La2FeAlO6 (Pmmm)

This crystal was built from Bi2FeAlO6 (Pmm2; itself made from BiFeO3 by substitution) by replacing Bi by La.

Method
VASP relaxed the cell in rev-vdW-DF2, with PBE PAW potentials (O, Al, Fe, La), a 520 eV cutoff, Gaussian smearing of 0.1 eV. That geometry also served for r2SCAN+rVV10 (VASP).

Computing times, on virtual CPUs of a shared server
Method | k-points | One run
rev-vdW-DF2 (VASP) | 8×4×6 | 3.3 min on 8 CPUs
r2SCAN+rVV10 (VASP) | 8×4×6 | 34 min on 4 CPUs
One run is the wall time to compute the 10-atom cell from scratch, at fixed geometry with those k-points, plus any analysis of its bands, orbitals and charges, which differs between methods.

The cell's proportions changed by 29% as it relaxed. A machine-learned potential finds that this structure, once disturbed, distorts and gains at least 38 meV per atom. The relaxed crystal lies within 0.1 Å of the higher symmetry P4/mmm. In a test of crystals so near a higher symmetry, about one in twenty had stopped over 1 meV per atom short of its minimum. The density of states is a broadened average over interpolated bands, and can be 20% or more from the value at the Fermi level itself. rev-vdW-DF2 often misses the gap of magnetic compounds like this one. The spins were started parallel, and another order may lie lower.

Structure
The crystal is orthorhombic, Pmmm (No. 47), with a = 3.781 Å, b = 3.811 Å, c = 7.649 Å. Its sites are O 1a (0, 0, 0), 2s (1/2, 0, 0.247), 1f (1/2, 1/2, 0), 1c (0, 0, 1/2), 1h (1/2, 1/2, 1/2); Al 1b (1/2, 0, 0); Fe 1d (1/2, 0, 1/2); La 2r (0, 1/2, 0.251).

Properties
Formation energy (eV/atom): rev-vdW-DF2 gives −3.090
Spin moment per atom (μB): rev-vdW-DF2 gives 0.20, r2SCAN+rVV10 gives 0.45
Volume per atom (Å³): rev-vdW-DF2 gives 11.02
Density of states at E_F (states/eV per atom): rev-vdW-DF2 gives 0.28, r2SCAN+rVV10 gives 0.11

It has no band gap in rev-vdW-DF2, and the states at the Fermi level are mainly Fe d.